Relaxed structures: MoC

A uniaxial stress strained MoC along [1-100]. Positive strain is tensile. The atoms and the rest of the lattice relaxed, so that the only stress is the imposed one.

MoC (P-6m2), relaxed in BEEF-vdW (VASP):
{"group": "P-6m2", "cell": {"a": 2.919, "c": 2.83}, "sites": [["C", "1b", 0, 0, 0.5], ["Mo", "1e", "2/3", "1/3", 0]]}

MoC (P-6m2), -2% uniaxial strain along [1-100], relaxed in r2SCAN (our DFT code):
{"group": "Amm2", "cell": {"a": 2.826, "b": 2.928, "c": 4.941}, "sites": [["C", "2b", 0.5, 0, 0.6658], ["Mo", "2a", 0, 0, 0.0009]]}

MoC (P-6m2), -2% uniaxial strain along [1-100], relaxed in PBEsol (VASP):
{"group": "Amm2", "cell": {"a": 2.816, "b": 2.909, "c": 4.91}, "sites": [["C", "2b", 0.5, 0, 0.3343], ["Mo", "2a", 0, 0, 0.999]]}

MoC (P-6m2), -2% uniaxial strain along [1-100], relaxed in BEEF-vdW (VASP):
{"group": "Amm2", "cell": {"a": 2.838, "b": 2.935, "c": 4.955}, "sites": [["C", "2b", 0.5, 0, 0.6657], ["Mo", "2a", 0, 0, 0.0009]]}

MoC (P-6m2), -2% uniaxial strain along [1-100], relaxed in LDA (GPAW):
{"group": "Amm2", "cell": {"a": 2.794, "b": 2.887, "c": 4.874}, "sites": [["C", "2b", 0.5, 0, 0.6657], ["Mo", "2a", 0, 0, 0.0009]]}

MoC (P-6m2), -2% uniaxial strain along [1-100], relaxed in SCAN (VASP):
{"group": "Amm2", "cell": {"a": 2.827, "b": 2.923, "c": 4.934}, "sites": [["C", "2b", 0.5, 0, 0.6658], ["Mo", "2a", 0, 0, 0.0009]]}

MoC (P-6m2), -1% uniaxial strain along [1-100], relaxed in r2SCAN (our DFT code):
{"group": "Amm2", "cell": {"a": 2.822, "b": 2.919, "c": 4.991}, "sites": [["C", "2b", 0.5, 0, 0.3337], ["Mo", "2a", 0, 0, 0.9996]]}

MoC (P-6m2), -1% uniaxial strain along [1-100], relaxed in PBEsol (VASP):
{"group": "Amm2", "cell": {"a": 2.812, "b": 2.9, "c": 4.96}, "sites": [["C", "2b", 0.5, 0, 0.6662], ["Mo", "2a", 0, 0, 0.0004]]}

MoC (P-6m2), -1% uniaxial strain along [1-100], relaxed in BEEF-vdW (VASP):
{"group": "Amm2", "cell": {"a": 2.834, "b": 2.927, "c": 5.005}, "sites": [["C", "2b", 0.5, 0, 0.3338], ["Mo", "2a", 0, 0, 0.9996]]}

MoC (P-6m2), -1% uniaxial strain along [1-100], relaxed in LDA (GPAW):
{"group": "Amm2", "cell": {"a": 2.79, "b": 2.879, "c": 4.923}, "sites": [["C", "2b", 0.5, 0, 0.6662], ["Mo", "2a", 0, 0, 0.0004]]}

MoC (P-6m2), -1% uniaxial strain along [1-100], relaxed in SCAN (VASP):
{"group": "Amm2", "cell": {"a": 2.823, "b": 2.914, "c": 4.984}, "sites": [["C", "2b", 0.5, 0, 0.3337], ["Mo", "2a", 0, 0, 0.9996]]}

MoC (P-6m2), +1% uniaxial strain along [1-100], relaxed in r2SCAN (our DFT code):
{"group": "Amm2", "cell": {"a": 2.814, "b": 2.903, "c": 5.092}, "sites": [["C", "2b", 0.5, 0, 0.3329], ["Mo", "2a", 0, 0, 0.0004]]}

MoC (P-6m2), +1% uniaxial strain along [1-100], relaxed in PBEsol (VASP):
{"group": "Amm2", "cell": {"a": 2.804, "b": 2.885, "c": 5.06}, "sites": [["C", "2b", 0.5, 0, 0.3329], ["Mo", "2a", 0, 0, 0.0004]]}

MoC (P-6m2), +1% uniaxial strain along [1-100], relaxed in BEEF-vdW (VASP):
{"group": "Amm2", "cell": {"a": 2.827, "b": 2.912, "c": 5.106}, "sites": [["C", "2b", 0.5, 0, 0.3329], ["Mo", "2a", 0, 0, 0.0004]]}

MoC (P-6m2), +1% uniaxial strain along [1-100], relaxed in LDA (GPAW):
{"group": "Amm2", "cell": {"a": 2.782, "b": 2.864, "c": 5.023}, "sites": [["C", "2b", 0.5, 0, 0.3329], ["Mo", "2a", 0, 0, 0.0004]]}

MoC (P-6m2), +1% uniaxial strain along [1-100], relaxed in SCAN (VASP):
{"group": "Amm2", "cell": {"a": 2.814, "b": 2.899, "c": 5.085}, "sites": [["C", "2b", 0.5, 0, 0.333], ["Mo", "2a", 0, 0, 0.0004]]}

MoC (P-6m2), +2% uniaxial strain along [1-100], relaxed in r2SCAN (our DFT code):
{"group": "Amm2", "cell": {"a": 2.81, "b": 2.896, "c": 5.142}, "sites": [["C", "2b", 0.5, 0, 0.3326], ["Mo", "2a", 0, 0, 0.0007]]}

MoC (P-6m2), +2% uniaxial strain along [1-100], relaxed in PBEsol (VASP):
{"group": "Amm2", "cell": {"a": 2.8, "b": 2.878, "c": 5.11}, "sites": [["C", "2b", 0.5, 0, 0.3325], ["Mo", "2a", 0, 0, 0.0008]]}

MoC (P-6m2), +2% uniaxial strain along [1-100], relaxed in BEEF-vdW (VASP):
{"group": "Amm2", "cell": {"a": 2.823, "b": 2.904, "c": 5.157}, "sites": [["C", "2b", 0.5, 0, 0.3326], ["Mo", "2a", 0, 0, 0.0008]]}

MoC (P-6m2), +2% uniaxial strain along [1-100], relaxed in LDA (GPAW):
{"group": "Amm2", "cell": {"a": 2.778, "b": 2.857, "c": 5.073}, "sites": [["C", "2b", 0.5, 0, 0.3326], ["Mo", "2a", 0, 0, 0.0008]]}

MoC (P-6m2), +2% uniaxial strain along [1-100], relaxed in SCAN (VASP):
{"group": "Amm2", "cell": {"a": 2.81, "b": 2.892, "c": 5.135}, "sites": [["C", "2b", 0.5, 0, 0.3326], ["Mo", "2a", 0, 0, 0.0007]]}

MoC (P-6m2), +2% uniaxial strain along [1-100], other dimensions held, relaxed in r2SCAN (our DFT code):
{"group": "Amm2", "cell": {"a": 2.818, "b": 2.911, "c": 5.142}, "sites": [["C", "2b", 0.5, 0, 0.3328], ["Mo", "2a", 0, 0, 0.0006]]}

MoC (P-6m2), +2% uniaxial strain along [1-100], other dimensions held, relaxed in PBEsol (VASP):
{"group": "Amm2", "cell": {"a": 2.808, "b": 2.893, "c": 5.11}, "sites": [["C", "2b", 0.5, 0, 0.3327], ["Mo", "2a", 0, 0, 0.0006]]}

MoC (P-6m2), +2% uniaxial strain along [1-100], other dimensions held, relaxed in BEEF-vdW (VASP):
{"group": "Amm2", "cell": {"a": 2.83, "b": 2.919, "c": 5.157}, "sites": [["C", "2b", 0.5, 0, 0.3327], ["Mo", "2a", 0, 0, 0.0006]]}

MoC (P-6m2), +2% uniaxial strain along [1-100], other dimensions held, relaxed in LDA (GPAW):
{"group": "Amm2", "cell": {"a": 2.786, "b": 2.871, "c": 5.073}, "sites": [["C", "2b", 0.5, 0, 0.3327], ["Mo", "2a", 0, 0, 0.0006]]}

MoC (P-6m2), +2% uniaxial strain along [1-100], other dimensions held, relaxed in SCAN (VASP):
{"group": "Amm2", "cell": {"a": 2.818, "b": 2.907, "c": 5.135}, "sites": [["C", "2b", 0.5, 0, 0.3328], ["Mo", "2a", 0, 0, 0.0005]]}
